Trigonal BaIr2O6 from first principles

The starting structure is a calculated one from the Open Quantum Materials Database.

Structure relaxed by r2SCAN in the program VASP. Also run on that structure: the hybrid HSE06 (VASP). Relaxed separately: PBEsol (VASP) and the machine-learned potential MACE-MPA-0.

Computing times, on virtual CPUs of a shared AMD EPYC server
Method | k-points | One run
r2SCAN (VASP) | 7×7×6 | not given
r2SCAN (GPAW) | 7×7×6 | 4 min on 8 CPUs
PBEsol (VASP) | 7×7×6 | not given
TASK (VASP) | 7×7×6 | not given
SCAN (VASP) | 7×7×6 | not given
HSE06 (VASP) | 6×6×6 | not given
MACE-MPA-0 | n/a | under 1 s on 1 CPU
One run is the wall time to compute the 9-atom cell from scratch, at fixed geometry with those k-points, plus any analysis of its bands, orbitals and charges, which differs between methods. HSE06 (VASP) takes its exact exchange from every second k-point along each axis.

HSE06 tends to make a metal's bands too wide and its moments too large, so a GGA is often nearer to measurement. The density of states is a broadened average over interpolated bands, and can be 20% or more from the value at the Fermi level itself.

The crystal is trigonal (P-31m). Its primitive cell in JSON:
{"lattice_angstrom": [[5.3433, 0.0, 0.0], [-2.6717, 4.6275, 0.0], [0.0, 0.0, 5.5275]], "species": ["O", "O", "O", "O", "O", "O", "Ba", "Ir", "Ir"], "fractional": [[0.3947, 0.0, 0.3049], [0.6053, 0.0, 0.6951], [0.0, 0.3947, 0.3049], [0.0, 0.6053, 0.6951], [0.6053, 0.6053, 0.3049], [0.3947, 0.3947, 0.6951], [0.0, 0.0, 0.0], [0.3333, 0.6667, 0.5], [0.6667, 0.3333, 0.5]]}

Property | Method and value
Formation energy (eV/atom) | r2SCAN gives −1.404, PBEsol gives −1.352, MACE-MPA-0 gives −1.445
Volume per atom (Å³) | r2SCAN gives 15.19, PBEsol gives 14.90, MACE-MPA-0 gives 15.91
Bulk modulus (GPa) | MACE-MPA-0 gives 85
Density of states at E_F (states/eV per atom) | r2SCAN gives 0.48, HSE06 gives 0.08, PBEsol gives 0.67

It has no band gap in r2SCAN, and the states at the Fermi level are mainly Ir d and O p. It has none in HSE06 either.

At 0 K, MACE-MPA-0 finds no imaginary vibration in a supercell of 72 atoms.